Relaxed structures: Cd3ZnS2Te2

One point defect at a time was put into Cd3ZnS2Te2: Zn vacancy; Cd vacancy (site 3 of 3); Cd-on-Te antisite (next to 4 Cd). The perfect cell has 32 atoms. Its lattice was held, and the atoms relaxed.

Cd3ZnS2Te2 (P3m1), relaxed in r2SCAN (our DFT code):
{"group": "P3m1", "cell": {"a": 4.314, "c": 14.145}, "sites": [["Cd", "1a", 0, 0, 0.2349], ["Cd", "1c", "2/3", "1/3", 0.0029], ["Cd", "1c", "2/3", "1/3", 0.52], ["S", "1a", 0, 0, 0.0558], ["S", "1a", 0, 0, 0.5726], ["Te", "1c", "2/3", "1/3", 0.3199], ["Te", "1c", "2/3", "1/3", 0.8021], ["Zn", "1a", 0, 0, 0.7377]]}

Cd3ZnS2Te2 (P3m1), relaxed in BEEF-vdW (VASP):
{"group": "P3m1", "cell": {"a": 4.388, "c": 14.409}, "sites": [["Cd", "1a", 0, 0, 0.235], ["Cd", "1c", "2/3", "1/3", 0.0025], ["Cd", "1c", "2/3", "1/3", 0.5192], ["S", "1a", 0, 0, 0.0563], ["S", "1a", 0, 0, 0.5731], ["Te", "1c", "2/3", "1/3", 0.3196], ["Te", "1c", "2/3", "1/3", 0.8024], ["Zn", "1a", 0, 0, 0.7379]]}

Cd3ZnS2Te2 (P3m1), relaxed in r2SCAN+rVV10 (our DFT code):
{"group": "P3m1", "cell": {"a": 4.289, "c": 14.082}, "sites": [["Cd", "1a", 0, 0, 0.2346], ["Cd", "1c", "2/3", "1/3", 0.0029], ["Cd", "1c", "2/3", "1/3", 0.5201], ["S", "1a", 0, 0, 0.0556], ["S", "1a", 0, 0, 0.5726], ["Te", "1c", "2/3", "1/3", 0.3202], ["Te", "1c", "2/3", "1/3", 0.8023], ["Zn", "1a", 0, 0, 0.7378]]}

A neutral Zn vacancy in Cd3ZnS2Te2 (P3m1), 32-atom cell, spin-polarized, relaxed in r2SCAN (our DFT code) (doubtful: the result may have an error that comes from the set-up or the analysis):
{"group": "P3m1", "cell": {"a": 8.628, "c": 14.145}, "sites": [["Cd", "1a", 0, 0, 0.7678], ["Cd", "1b", "1/3", "2/3", 0.4733], ["Cd", "1b", "1/3", "2/3", 0.999], ["Cd", "3d", 0.0004, 0.5002, 0.7669], ["Cd", "3d", 0.3201, 0.1601, 0.4745], ["Cd", "3d", 0.3347, 0.1673, 0.0007], ["S", "1a", 0, 0, 0.4213], ["S", "1a", 0, 0, 0.9455], ["S", "3d", 0.0006, 0.5003, 0.9448], ["S", "3d", 0.5011, 0.0021, 0.4279], ["Te", "1b", "1/3", "2/3", 0.1997], ["Te", "1b", "1/3", "2/3", 0.6779], ["Te", "3d", 0.3257, 0.1628, 0.1996], ["Te", "3d", 0.3334, 0.1667, 0.6795], ["Zn", "3d", 0.5026, 0.0053, 0.2627]]}

A neutral Zn vacancy in Cd3ZnS2Te2 (P3m1), 32-atom cell, spin-polarized, relaxed in PBEsol (our DFT code) (doubtful: the result may have an error that comes from the set-up or the analysis):
{"group": "P3m1", "cell": {"a": 8.545, "c": 14.022}, "sites": [["Cd", "1a", 0, 0, 0.7683], ["Cd", "1b", "1/3", "2/3", 0.473], ["Cd", "1b", "1/3", "2/3", 0.9989], ["Cd", "3d", 0.0002, 0.5001, 0.7674], ["Cd", "3d", 0.3195, 0.1598, 0.4744], ["Cd", "3d", 0.3344, 0.1672, 0.0019], ["S", "1a", 0, 0, 0.4174], ["S", "1a", 0, 0, 0.9457], ["S", "3d", 0, 0.5, 0.9452], ["S", "3d", 0.5012, 0.0024, 0.4279], ["Te", "1b", "1/3", "2/3", 0.1994], ["Te", "1b", "1/3", "2/3", 0.6775], ["Te", "3d", 0.3178, 0.1589, 0.2008], ["Te", "3d", 0.3332, 0.1666, 0.6788], ["Zn", "3d", 0.5036, 0.0072, 0.2616]]}

A neutral Zn vacancy in Cd3ZnS2Te2 (P3m1), 32-atom cell, spin-polarized, relaxed in BEEF-vdW (VASP) (doubtful: the result may have an error that comes from the set-up or the analysis):
{"group": "P3m1", "cell": {"a": 8.777, "c": 14.409}, "sites": [["Cd", "1b", "1/3", "2/3", 0.7684], ["Cd", "1c", "2/3", "1/3", 0.4731], ["Cd", "1c", "2/3", "1/3", 0.9993], ["Cd", "3d", 0.1659, 0.3318, 0.0015], ["Cd", "3d", 0.1741, 0.3482, 0.4755], ["Cd", "3d", 0.334, 0.167, 0.7669], ["S", "1b", "1/3", "2/3", 0.4188], ["S", "1b", "1/3", "2/3", 0.9454], ["S", "3d", 0.3309, 0.1655, 0.4273], ["S", "3d", 0.3338, 0.1669, 0.9444], ["Te", "1c", "2/3", "1/3", 0.1994], ["Te", "1c", "2/3", "1/3", 0.6776], ["Te", "3d", 0.1668, 0.3335, 0.6796], ["Te", "3d", 0.1723, 0.3445, 0.1998], ["Zn", "3d", 0.3269, 0.1634, 0.2623]]}

A neutral Zn vacancy in Cd3ZnS2Te2 (P3m1), 32-atom cell, spin-polarized, relaxed in r2SCAN+rVV10 (our DFT code) (doubtful: the result may have an error that comes from the set-up or the analysis):
{"group": "P3m1", "cell": {"a": 8.578, "c": 14.082}, "sites": [["Cd", "1a", 0, 0, 0.768], ["Cd", "1b", "1/3", "2/3", 0.4728], ["Cd", "1b", "1/3", "2/3", 0.9992], ["Cd", "3d", 0.0004, 0.5002, 0.7673], ["Cd", "3d", 0.3197, 0.1598, 0.4742], ["Cd", "3d", 0.3344, 0.1672, 0.0016], ["S", "1a", 0, 0, 0.4187], ["S", "1a", 0, 0, 0.9456], ["S", "3d", 0.0003, 0.5001, 0.9451], ["S", "3d", 0.5012, 0.0024, 0.428], ["Te", "1b", "1/3", "2/3", 0.1997], ["Te", "1b", "1/3", "2/3", 0.6773], ["Te", "3d", 0.3215, 0.1608, 0.2004], ["Te", "3d", 0.3334, 0.1667, 0.6787], ["Zn", "3d", 0.5032, 0.0063, 0.2623]]}

A neutral Cd vacancy (site 3 of 3) in Cd3ZnS2Te2 (P3m1), 32-atom cell, spin-polarized, relaxed in r2SCAN (our DFT code):
{"group": "P3m1", "cell": {"a": 8.628, "c": 14.145}, "sites": [["Cd", "1a", 0, 0, 0.003], ["Cd", "1c", "2/3", "1/3", 0.7633], ["Cd", "3d", 0.0112, 0.5056, 0.4709], ["Cd", "3d", 0.1568, 0.3135, 0.7654], ["Cd", "3d", 0.5, 0.0001, 0.9964], ["S", "1c", "2/3", "1/3", 0.4302], ["S", "1c", "2/3", "1/3", 0.9425], ["S", "3d", 0.1655, 0.331, 0.4312], ["S", "3d", 0.1656, 0.3312, 0.9439], ["Te", "1a", 0, 0, 0.202], ["Te", "1a", 0, 0, 0.6582], ["Te", "3d", 0.0003, 0.5001, 0.1975], ["Te", "3d", 0.0045, 0.5022, 0.6796], ["Zn", "1c", "2/3", "1/3", 0.2669], ["Zn", "3d", 0.1677, 0.3354, 0.2716]]}

A neutral Cd vacancy (site 3 of 3) in Cd3ZnS2Te2 (P3m1), 32-atom cell, spin-polarized, relaxed in PBEsol (our DFT code):
{"group": "P3m1", "cell": {"a": 8.545, "c": 14.022}, "sites": [["Cd", "1a", 0, 0, 0.0029], ["Cd", "1c", "2/3", "1/3", 0.7632], ["Cd", "3d", 0.0001, 0.5, 0.9963], ["Cd", "3d", 0.0121, 0.5061, 0.4711], ["Cd", "3d", 0.1558, 0.3117, 0.7651], ["S", "1c", "2/3", "1/3", 0.4311], ["S", "1c", "2/3", "1/3", 0.9425], ["S", "3d", 0.1638, 0.3276, 0.4328], ["S", "3d", 0.1655, 0.331, 0.9436], ["Te", "1a", 0, 0, 0.2018], ["Te", "1a", 0, 0, 0.6552], ["Te", "3d", 0.0007, 0.5004, 0.1975], ["Te", "3d", 0.0051, 0.5026, 0.679], ["Zn", "1c", "2/3", "1/3", 0.2671], ["Zn", "3d", 0.1676, 0.3353, 0.2721]]}

A neutral Cd vacancy (site 3 of 3) in Cd3ZnS2Te2 (P3m1), 32-atom cell, spin-polarized, relaxed in BEEF-vdW (VASP):
{"group": "P3m1", "cell": {"a": 8.777, "c": 14.409}, "sites": [["Cd", "1a", 0, 0, 0.0038], ["Cd", "1c", "2/3", "1/3", 0.763], ["Cd", "3d", 0.0133, 0.5066, 0.4706], ["Cd", "3d", 0.1566, 0.3132, 0.7659], ["Cd", "3d", 0.5001, 0.0002, 0.9967], ["S", "1c", "2/3", "1/3", 0.4299], ["S", "1c", "2/3", "1/3", 0.9419], ["S", "3d", 0.1646, 0.3292, 0.4309], ["S", "3d", 0.1655, 0.3311, 0.9438], ["Te", "1a", 0, 0, 0.2021], ["Te", "1a", 0, 0, 0.6587], ["Te", "3d", 0.0002, 0.5001, 0.1972], ["Te", "3d", 0.0049, 0.5025, 0.6793], ["Zn", "1c", "2/3", "1/3", 0.2673], ["Zn", "3d", 0.1681, 0.3362, 0.2719]]}

A neutral Cd vacancy (site 3 of 3) in Cd3ZnS2Te2 (P3m1), 32-atom cell, spin-polarized, relaxed in r2SCAN+rVV10 (our DFT code):
{"group": "P3m1", "cell": {"a": 8.578, "c": 14.082}, "sites": [["Cd", "1a", 0, 0, 0.7636], ["Cd", "1b", "1/3", "2/3", 0.0031], ["Cd", "3d", 0.022, 0.511, 0.7648], ["Cd", "3d", 0.3337, 0.1668, 0.9965], ["Cd", "3d", 0.345, 0.1725, 0.4708], ["S", "1a", 0, 0, 0.4307], ["S", "1a", 0, 0, 0.9429], ["S", "3d", 0.0026, 0.5013, 0.9434], ["S", "3d", 0.0063, 0.5032, 0.4325], ["Te", "1b", "1/3", "2/3", 0.2019], ["Te", "1b", "1/3", "2/3", 0.6548], ["Te", "3d", 0.3342, 0.1671, 0.1978], ["Te", "3d", 0.338, 0.169, 0.6791], ["Zn", "1a", 0, 0, 0.267], ["Zn", "3d", 0.5006, 0.0013, 0.2724]]}

A neutral Cd-on-Te antisite (next to 4 Cd) in Cd3ZnS2Te2 (P3m1), 32-atom cell, relaxed in r2SCAN (our DFT code):
{"group": "P3m1", "cell": {"a": 8.628, "c": 14.145}, "sites": [["Cd", "1a", 0, 0, 0.7585], ["Cd", "1b", "1/3", "2/3", 0.0036], ["Cd", "1b", "1/3", "2/3", 0.4716], ["Cd", "1b", "1/3", "2/3", 0.6562], ["Cd", "3d", 0.0183, 0.5092, 0.7752], ["Cd", "3d", 0.3271, 0.1636, 0.9984], ["Cd", "3d", 0.3382, 0.1691, 0.4774], ["S", "1a", 0, 0, 0.4319], ["S", "1a", 0, 0, 0.9386], ["S", "3d", 0.5001, 0.0002, 0.9516], ["S", "3d", 0.5047, 0.0094, 0.4217], ["Te", "1b", "1/3", "2/3", 0.2016], ["Te", "3d", 0.3289, 0.1645, 0.1967], ["Te", "3d", 0.342, 0.171, 0.6825], ["Zn", "1a", 0, 0, 0.267], ["Zn", "3d", 0.5029, 0.0058, 0.2588]]}

A neutral Cd-on-Te antisite (next to 4 Cd) in Cd3ZnS2Te2 (P3m1), 32-atom cell, relaxed in PBEsol (our DFT code):
{"group": "P3m1", "cell": {"a": 8.545, "c": 14.022}, "sites": [["Cd", "1a", 0, 0, 0.0023], ["Cd", "1a", 0, 0, 0.4686], ["Cd", "1a", 0, 0, 0.6565], ["Cd", "1c", "2/3", "1/3", 0.7603], ["Cd", "3d", 0.0033, 0.5016, 0.4789], ["Cd", "3d", 0.159, 0.318, 0.7734], ["Cd", "3d", 0.5025, 0.005, 0.9977], ["S", "1c", "2/3", "1/3", 0.4322], ["S", "1c", "2/3", "1/3", 0.9399], ["S", "3d", 0.1665, 0.3331, 0.9502], ["S", "3d", 0.1707, 0.3413, 0.4238], ["Te", "1a", 0, 0, 0.2013], ["Te", "3d", 0.0079, 0.5039, 0.6824], ["Te", "3d", 0.5021, 0.0041, 0.1969], ["Zn", "1c", "2/3", "1/3", 0.2668], ["Zn", "3d", 0.1693, 0.3386, 0.2594]]}

A neutral Cd-on-Te antisite (next to 4 Cd) in Cd3ZnS2Te2 (P3m1), 32-atom cell, relaxed in BEEF-vdW (VASP):
{"group": "P3m1", "cell": {"a": 8.777, "c": 14.409}, "sites": [["Cd", "1a", 0, 0, 0.0033], ["Cd", "1a", 0, 0, 0.4712], ["Cd", "1a", 0, 0, 0.6582], ["Cd", "1c", "2/3", "1/3", 0.7611], ["Cd", "3d", 0.0044, 0.5022, 0.4774], ["Cd", "3d", 0.1625, 0.325, 0.7744], ["Cd", "3d", 0.5026, 0.0052, 0.999], ["S", "1c", "2/3", "1/3", 0.4308], ["S", "1c", "2/3", "1/3", 0.9401], ["S", "3d", 0.1667, 0.3334, 0.9504], ["S", "3d", 0.1714, 0.3429, 0.4221], ["Te", "1a", 0, 0, 0.2013], ["Te", "3d", 0.0058, 0.5029, 0.6816], ["Te", "3d", 0.502, 0.004, 0.197], ["Zn", "1c", "2/3", "1/3", 0.2664], ["Zn", "3d", 0.1695, 0.3389, 0.2592]]}

A neutral Cd-on-Te antisite (next to 4 Cd) in Cd3ZnS2Te2 (P3m1), 32-atom cell, relaxed in r2SCAN+rVV10 (our DFT code):
{"group": "P3m1", "cell": {"a": 8.578, "c": 14.082}, "sites": [["Cd", "1a", 0, 0, 0.0046], ["Cd", "1a", 0, 0, 0.4689], ["Cd", "1a", 0, 0, 0.6536], ["Cd", "1c", "2/3", "1/3", 0.7569], ["Cd", "3d", 0.0047, 0.5023, 0.4786], ["Cd", "3d", 0.1548, 0.3095, 0.7757], ["Cd", "3d", 0.5035, 0.0069, 0.9978], ["S", "1c", "2/3", "1/3", 0.4328], ["S", "1c", "2/3", "1/3", 0.9374], ["S", "3d", 0.1666, 0.3332, 0.9522], ["S", "3d", 0.1715, 0.3431, 0.4217], ["Te", "1a", 0, 0, 0.2024], ["Te", "3d", 0.0108, 0.5054, 0.6831], ["Te", "3d", 0.5025, 0.005, 0.1963], ["Zn", "1c", "2/3", "1/3", 0.2678], ["Zn", "3d", 0.17, 0.34, 0.2585]]}
